Computed properties of HfIrSi (P-62m)

HfIrSi was modelled from HfOsSi (P-62m) by replacing Os by Ir.

Our DFT code relaxed the cell in r2SCAN, with our DFT code's soft PAW datasets, plane waves to 500 eV, Gaussian smearing of 0.1 eV. A copy was also relaxed with PBEsol (our DFT code), the machine-learned potential PET-OMat-S and LDA (VASP).

Computing times, on virtual CPUs of a shared Intel Xeon (Granite Rapids) server
Method | k-points | One run
r2SCAN (our DFT code) | 6×6×9 | 2.7 min on 1 CPU
r2SCAN (VASP) | 6×6×9 | not given
PBEsol (our DFT code) | 6×6×9 | 2.1 min on 1 CPU
LDA (VASP) | 6×6×9 | not given
revTPSS (VASP) | 6×6×9 | not given
PET-OMat-S | n/a | under 1 s on 1 CPU
One run is the wall time to compute the 9-atom cell from scratch, at fixed geometry with those k-points, plus any analysis of its bands, orbitals and charges, which differs between methods.

The density of states is a broadened average over interpolated bands, and can be 20% or more from the value at the Fermi level itself.

Hexagonal, P-62m (No. 189), with a = 6.416 Å, c = 3.947 Å
Si 2c (1/3, 2/3, 0), 1b (0, 0, 1/2)
Hf 3g (0, 0.4265, 1/2)
Ir 3f (0, 0.7512, 0)

At 0 K, PBEsol finds no imaginary vibration at the zone centre.

Property | r2SCAN | PBEsol | PET-OMat-S | LDA
Formation energy (eV/atom) | −1.129 | −1.098 | −1.055 | −1.112
Volume per atom (Å³) | 15.63 | 15.45 | 15.84 | 15.23
Bulk modulus (GPa) | n/a | 233 | 209 | n/a
Density of states at E_F (states/eV per atom) | 0.40 | 0.46 | n/a | 0.47
Shear modulus (GPa) | n/a | 119 | 103 | n/a
Debye temperature from elasticity (K) | n/a | 384 | 359 | n/a
Highest phonon at Γ (cm⁻¹) | n/a | 403 | 382 | n/a

It has no band gap in r2SCAN, and the states at the Fermi level are mainly Hf d and Ir d.

A sample of this composition has been made, with a cell that fits Pnma (Bhattacharyya et al., 2019).